Crystal record: C6H2F2N2O (P212121)

This crystal was built from C6H2Br2N2O (P212121) by replacing Br by F.

Method
We optimised the atoms and lattice with plane-wave r2SCAN+D3(BJ) in our DFT code, keeping the symmetry. We then ran the hybrid HSE06+D3(BJ) (VASP) on the result.

Computing times, on virtual CPUs of a shared AMD EPYC server
Method | k-points | One run
r2SCAN+D3(BJ) (our DFT code) | 5×3×1 | 72 s on 2 CPUs
r2SCAN+D3(BJ) (VASP) | 5×3×1 | not given
r2SCAN+rVV10 (VASP) | 5×3×1 | not given
TASK (VASP) | 5×3×1 | not given
DD-r2SCANH (VASP) | 3×2×1 | not given
HSE06+D3(BJ) (VASP) | 4×3×1 | not given
One run is the wall time to compute the 52-atom cell from scratch, at fixed geometry with those k-points, plus any analysis of its bands, orbitals and charges, which differs between methods. One run of DD-r2SCANH (VASP) leaves out the run for its permittivity. Semilocal runs correct the energies, forces and stresses of HSE06+D3(BJ) (VASP) for a coarse k-mesh, and a single run's time leaves them out.

An atom moved by 1.1 Å as the cell relaxed, so its bonds may not be those that it was built with. The cell's proportions changed by 23% as it relaxed. The formation energy's elemental references include diamond-cubic C. The HSE06+D3(BJ) k-mesh is coarse, which can put its gap about 0.05 eV off.

Structure
data_C6H2F2N2O
_symmetry_space_group_name_H-M 'P212121'
_symmetry_Int_Tables_number 19
_cell_length_a 3.659
_cell_length_b 6.911
_cell_length_c 23.307
_cell_angle_alpha 90
_cell_angle_beta 90
_cell_angle_gamma 90
loop_
_atom_site_label
_atom_site_fract_x
_atom_site_fract_y
_atom_site_fract_z
H1 0.283 0.3811 0.4211
H2 0.1069 0.3823 0.3177
C1 0.1611 0.4297 0.1479
C2 0.0557 0.4283 0.0886
C3 0.1071 0.0947 0.4358
C4 0.1614 0.2533 0.4024
C5 0.0598 0.254 0.3433
C6 0.098 0.5968 0.1815
N1 0.3106 0.2617 0.1606
N2 0.1401 0.2591 0.0662
O1 0.2951 0.1593 0.1105
F1 0.2018 0.0913 0.4911
F2 0.201 0.5966 0.2364

Properties
Method | Band gap (eV) | Formation energy (eV/atom) | Volume per atom (Å³)
r2SCAN+D3(BJ) | 2.40 | −0.200 | 11.33
HSE06+D3(BJ) | 3.22 | n/a | n/a

In r2SCAN+D3(BJ) the gap is nearly direct; the valence edge is mainly C p; the conduction edge is mainly N p and C p. In VASP, r2SCAN+D3(BJ) gives a volume per atom of 11.04 Å³. The hybrid DD-r2SCANH in the program VASP disagrees on the band gap, giving 5.00 eV. The machine-learned potential SevenNet-l3i5+D3(BJ) has no result, as it relaxes the parent to another structure.

Stability
At 0 K, rVV10 in our DFT code finds no imaginary vibration at the zone centre.